Cubic Ta3In from first principles

Ta3In was derived from Ta3Sn (Pm-3n) by replacing Sn by In.

We optimised the atoms and lattice with plane-wave r2SCAN in our DFT code, keeping the symmetry. We then ran the hybrid HSE06 (our DFT code) on the result. For comparison we relaxed it with the machine-learned potential SevenNet-0 and vdW-DF3-opt2 (Quantum ESPRESSO).

Computing times, on virtual CPUs of a shared AMD EPYC server
Method | k-points | One run
r2SCAN (our DFT code) | 8×8×8 | 34 s on 1 CPU
r2SCAN (GPAW) | 8×8×8 | not given
vdW-DF3-opt2 (Quantum ESPRESSO) | 8×8×8 | not given
r2SCAN+rVV10 (VASP) | 8×8×8 | not given
HSE06 (our DFT code) | 7×7×7 | 40 s on 8 CPUs
SevenNet-0 | n/a | under 1 s on 1 CPU
One run is the wall time to compute the 8-atom cell from scratch, at fixed geometry with those k-points, plus any analysis of its bands, orbitals and charges, which differs between methods.

HSE06 tends to make a metal's bands too wide and its moments too large, so a GGA is often nearer to measurement. vdW-DF3-opt2 is a nonlocal van der Waals functional of the third generation, whose exchange and kernel were fitted together to molecular dimers. The density of states is a broadened average over interpolated bands, and can be 20% or more from the value at the Fermi level itself.

data_Ta3In
_symmetry_space_group_name_H-M 'Pm-3n'
_symmetry_Int_Tables_number 223
_cell_length_a 5.299
_cell_length_b 5.299
_cell_length_c 5.299
_cell_angle_alpha 90
_cell_angle_beta 90
_cell_angle_gamma 90
loop_
_atom_site_label
_atom_site_fract_x
_atom_site_fract_y
_atom_site_fract_z
In1 0 0 0
Ta1 0 0.5 0.25

Method | Formation energy (eV/atom) | Volume per atom (Å³) | Bulk modulus (GPa) | Density of states within 0.4 eV of E_F (states/eV per atom)
r2SCAN | 0.079 | 18.59 | n/a | 1.15
HSE06 | n/a | n/a | n/a | 1.03
SevenNet-0 | 0.106 | 19.01 | 185 | n/a
vdW-DF3-opt2 | 0.138 | 18.41 | n/a | 1.22

It has no band gap in r2SCAN, and the states at the Fermi level are mainly Ta d. It has none in HSE06 either.

At 0 K, PBEsol in our DFT code finds almost no stiffness against one strain. In r2SCAN it is unstable against its elements.